Computed properties of Mg2BiCl (R3m)

Mg2BiCl was derived from Mg2PCl (R3m; itself made from ZnSe by substitution) by replacing P by Bi.

Method
The geometry is from PBEsol (VASP, 450 eV cutoff) under symmetry constraints. Single-point runs followed with the hybrid HSE06 (VASP) and r2SCAN (GPAW). Values from the machine-learned potential MACE-MPA-0 follow a separate relaxation.

Computing times, on virtual CPUs of a shared server
Method | k-points | One run
PBEsol (VASP) | 8×8×8 | not given
r2SCAN (GPAW) | 8×8×8 | 3.4 min on 2 CPUs
HSE06 (VASP) | 4×4×4 | not given
MACE-MPA-0 | n/a | 2 s on 1 CPU
One run is the wall time to compute the 4-atom cell from scratch, at fixed geometry with those k-points, plus any analysis of its bands, orbitals and charges, which differs between methods.

An atom moved by 0.8 Å as the cell relaxed, so its bonds may not be those that it was built with. The cell's proportions changed by 43% as it relaxed. A machine-learned potential finds that this structure, once disturbed, distorts and gains at least 178 meV per atom. Spin-orbit coupling is left out of the properties listed below, though the crystal holds Bi.

Properties
Band gap (eV): PBEsol gives 0.05, HSE06 gives 0.59, r2SCAN gives 0.67
Formation energy (eV/atom): PBEsol gives −0.578, MACE-MPA-0 gives −0.610
Volume per atom (Å³): PBEsol gives 26.35, MACE-MPA-0 gives 28.01
Highest TO phonon at Γ (cm⁻¹): PBEsol gives 255, MACE-MPA-0 gives 249

The PBEsol gap is so narrow that the bands may be crossed or inverted. G0W0@PBE in the program ABINIT has no result, as it failed a test of convergence. G0W0@PBEsol in the program VASP has no result, as it needs a gap in the underlying bands, and they have none.

Stability
At 0 K, PBEsol finds a vibration that is very soft or unstable.

Structure
The crystal is trigonal (R3m). Its primitive cell in extended XYZ format, in Å:
4
Lattice="-4.8623 0 0 2.4312 -4.2109 0 2.4312 1.4036 5.1477" pbc="T T T"
Mg 0 -2.807 5.051
Mg -2.431 -1.404 1.891
Bi 2.431 -1.404 4.844
Cl 0 0 2.369